Relaxed structures: Ga4N2PAs

Films of Ga4N2PAs with (010) faces were cut to different thicknesses. Each has the bulk's composition, and bare surfaces. Indices refer to the conventional cell of the ordered crystal (Cm). On the hexagonal axes of the simpler crystal in which P and As aren't told apart, (010) is of the type {11-20}. The in-plane lattice was held at the bulk's, and all atoms relaxed.

The (010) surface of Ga4N2PAs (Cm), 3.5 Å film, relaxed in r2SCAN:
16
Lattice="11.8327 0.0014 0 -0.0017 6.1633 0 0 0 14.7628" pbc="T T F"
As 0.835 0.77 5.872
P 6.759 0.771 6.113
Ga 2.943 0.771 6.979
Ga 8.836 0.771 7.065
Ga 11.613 2.319 7.337
Ga 11.612 5.388 7.338
N 3.856 2.312 7.37
Ga 5.696 2.306 7.425
N 9.772 2.313 7.391
N 3.855 5.394 7.372
Ga 5.695 5.4 7.426
N 9.771 5.394 7.393
Ga 2.919 3.852 7.698
Ga 8.859 3.853 7.783
P 0.842 3.852 8.65
As 6.75 3.853 8.891

The (010) surface of Ga4N2PAs (Cm), 3.5 Å film, relaxed in PBEsol:
16
Lattice="11.8571 0.0017 0 -0.0016 6.1435 0 0 0 14.7628" pbc="T T F"
As 0.84 0.767 5.859
P 6.772 0.768 6.102
Ga 2.943 0.768 6.985
Ga 8.847 0.769 7.063
Ga 11.639 2.311 7.333
Ga 11.638 5.371 7.335
N 3.866 2.305 7.374
Ga 5.711 2.299 7.428
N 9.795 2.306 7.385
N 3.866 5.377 7.378
Ga 5.71 5.382 7.43
N 9.794 5.378 7.389
Ga 2.918 3.84 7.7
Ga 8.871 3.841 7.778
P 0.842 3.839 8.66
As 6.768 3.84 8.904

The (010) surface of Ga4N2PAs (Cm), 5.3 Å film, relaxed in r2SCAN:
24
Lattice="11.8327 0.0014 0 -0.0017 6.1633 0 0 0 16.5257" pbc="T T F"
As 0.76 1.252 5.998
P 6.688 1.172 6.118
Ga 5.646 5.372 6.633
Ga 11.586 5.372 6.662
N 3.803 5.223 6.764
N 9.74 5.215 6.765
Ga 2.956 0.73 6.863
Ga 8.845 0.698 6.876
Ga 5.748 1.846 8.263
Ga 11.661 1.925 8.263
N 3.747 1.997 8.263
N 9.656 1.993 8.263
P 0.826 4.049 8.263
As 6.758 4.009 8.263
Ga 9.215 4.038 8.263
Ga 3.255 4.051 8.263
Ga 8.845 0.698 9.649
Ga 2.956 0.73 9.662
N 3.803 5.223 9.762
N 9.74 5.215 9.76
Ga 5.646 5.372 9.892
Ga 11.586 5.372 9.864
P 6.688 1.172 10.408
As 0.76 1.252 10.528

The (010) surface of Ga4N2PAs (Cm), 5.3 Å film, relaxed in PBEsol:
24
Lattice="11.8571 0.0017 0 -0.0016 6.1435 0 0 0 16.5257" pbc="T T F"
As 0.761 1.268 5.997
P 6.702 1.185 6.117
Ga 5.659 5.362 6.644
Ga 11.614 5.365 6.674
N 3.809 5.199 6.755
N 9.762 5.192 6.756
Ga 2.952 0.722 6.872
Ga 8.853 0.689 6.885
Ga 5.755 1.822 8.263
Ga 11.682 1.903 8.263
N 3.756 1.995 8.263
N 9.677 1.99 8.263
P 0.835 4.029 8.263
Ga 3.271 4.033 8.263
As 6.781 3.988 8.263
Ga 9.248 4.021 8.263
Ga 8.853 0.689 9.64
Ga 2.952 0.722 9.654
N 3.809 5.199 9.771
N 9.762 5.192 9.77
Ga 5.659 5.362 9.881
Ga 11.614 5.365 9.852
P 6.702 1.185 10.408
As 0.761 1.268 10.528

The (010) surface of Ga4N2PAs (Cm), 7.1 Å film, relaxed in r2SCAN:
32
Lattice="11.8327 0.0014 0 -0.0017 6.1633 0 0 0 18.2885" pbc="T T F"
As 0.782 1.165 5.824
P 6.699 1.132 6
Ga 5.646 5.429 6.76
Ga 11.588 5.424 6.782
Ga 8.77 0.748 7.015
Ga 2.874 0.77 6.995
N 3.813 5.303 7.008
N 9.751 5.306 7.011
Ga 5.723 1.901 8.04
Ga 11.622 1.969 7.964
N 3.753 2.026 8.215
N 9.656 2.031 8.206
P 0.795 4.03 8.29
Ga 3.231 4.025 8.299
As 6.725 4.031 8.331
Ga 9.183 4.028 8.306
As 0.81 0.949 9.958
Ga 3.268 0.946 9.982
P 6.713 0.949 9.999
Ga 9.148 0.944 9.99
N 3.739 5.112 10.082
N 9.668 5.108 10.074
Ga 11.638 4.983 10.248
Ga 5.705 5.05 10.325
N 3.835 2.224 11.278
N 9.731 2.222 11.281
Ga 2.853 3.829 11.274
Ga 8.789 3.853 11.294
Ga 5.673 2.341 11.507
Ga 11.563 2.348 11.529
P 0.782 4.213 12.288
As 6.697 4.247 12.465

The (010) surface of Ga4N2PAs (Cm), 7.1 Å film, relaxed in PBEsol:
32
Lattice="11.8571 0.0017 0 -0.0016 6.1435 0 0 0 18.2885" pbc="T T F"
As 0.783 1.169 5.811
P 6.712 1.137 5.991
Ga 5.659 5.421 6.784
Ga 11.618 5.418 6.807
Ga 8.771 0.738 7.026
Ga 2.86 0.763 7.01
N 3.819 5.283 7.012
N 9.772 5.285 7.012
Ga 5.731 1.889 8.033
Ga 11.642 1.96 7.951
N 3.762 2.021 8.216
N 9.676 2.025 8.205
P 0.804 4.014 8.308
Ga 3.248 4.01 8.315
Ga 9.215 4.013 8.318
As 6.747 4.017 8.352
As 0.82 0.944 9.937
Ga 3.287 0.94 9.97
P 6.733 0.943 9.98
Ga 9.178 0.94 9.974
N 3.747 5.095 10.084
N 9.689 5.094 10.073
Ga 5.713 5.031 10.338
Ga 11.659 4.962 10.256
N 3.844 2.213 11.277
N 9.749 2.212 11.277
Ga 2.842 3.809 11.262
Ga 8.788 3.836 11.279
Ga 5.69 2.345 11.482
Ga 11.588 2.35 11.505
P 0.782 4.207 12.298
As 6.71 4.241 12.478

The (010) surface of Ga4N2PAs (Cm), 8.8 Å film, relaxed in r2SCAN:
40
Lattice="11.8327 0.0014 0 -0.0017 6.1633 0 0 0 20.0514" pbc="T T F"
As 0.772 1.23 5.868
P 6.686 1.187 6.025
Ga 5.6 5.455 6.643
Ga 11.556 5.448 6.699
N 3.788 5.322 7.003
N 9.735 5.321 7.011
Ga 8.742 0.748 7.073
Ga 2.849 0.781 7.065
Ga 11.616 1.98 8.03
Ga 5.718 1.908 8.093
P 0.81 4.04 8.139
As 6.742 4.028 8.11
N 3.745 2.029 8.348
N 9.646 2.026 8.339
Ga 3.213 4.065 8.357
Ga 9.17 4.061 8.362
As 0.785 1.009 10.026
Ga 3.266 0.96 10.026
P 6.698 0.975 10.026
Ga 9.162 0.958 10.026
Ga 5.724 5.044 10.026
N 9.698 5.043 10.026
Ga 11.671 4.993 10.026
N 3.752 5.056 10.026
N 3.745 2.029 11.703
N 9.646 2.026 11.712
Ga 3.213 4.065 11.695
Ga 9.17 4.061 11.69
P 0.81 4.04 11.912
As 6.742 4.028 11.941
Ga 5.718 1.908 11.958
Ga 11.616 1.98 12.021
Ga 8.742 0.748 12.978
Ga 2.849 0.781 12.987
N 3.788 5.322 13.049
N 9.735 5.321 13.041
Ga 11.556 5.448 13.353
Ga 5.6 5.455 13.409
P 6.686 1.187 14.026
As 0.772 1.23 14.183

The (010) surface of Ga4N2PAs (Cm), 8.8 Å film, relaxed in PBEsol:
40
Lattice="11.8571 0.0017 0 -0.0016 6.1435 0 0 0 20.0514" pbc="T T F"
As 0.773 1.242 5.866
P 6.699 1.202 6.028
Ga 11.581 5.444 6.715
Ga 5.607 5.451 6.653
N 3.79 5.301 7.003
N 9.753 5.3 7.01
Ga 8.742 0.738 7.093
Ga 2.834 0.773 7.085
Ga 11.635 1.967 8.03
Ga 5.725 1.894 8.099
P 0.819 4.025 8.143
As 6.764 4.016 8.109
N 9.666 2.019 8.344
N 3.754 2.024 8.353
Ga 3.226 4.044 8.362
Ga 9.198 4.041 8.367
Ga 3.286 0.946 10.026
Ga 9.195 0.943 10.026
As 0.798 1.012 10.026
P 6.723 0.975 10.026
N 3.762 5.039 10.026
Ga 5.736 5.026 10.026
N 9.722 5.028 10.026
Ga 11.697 4.976 10.026
N 3.754 2.024 11.698
N 9.666 2.019 11.708
Ga 3.226 4.044 11.689
Ga 9.198 4.041 11.684
P 0.819 4.025 11.909
As 6.764 4.016 11.942
Ga 5.725 1.894 11.952
Ga 11.635 1.967 12.021
Ga 8.742 0.738 12.958
Ga 2.834 0.773 12.966
N 3.79 5.301 13.049
N 9.753 5.3 13.041
Ga 11.581 5.444 13.337
Ga 5.607 5.451 13.398
P 6.699 1.202 14.023
As 0.773 1.242 14.185
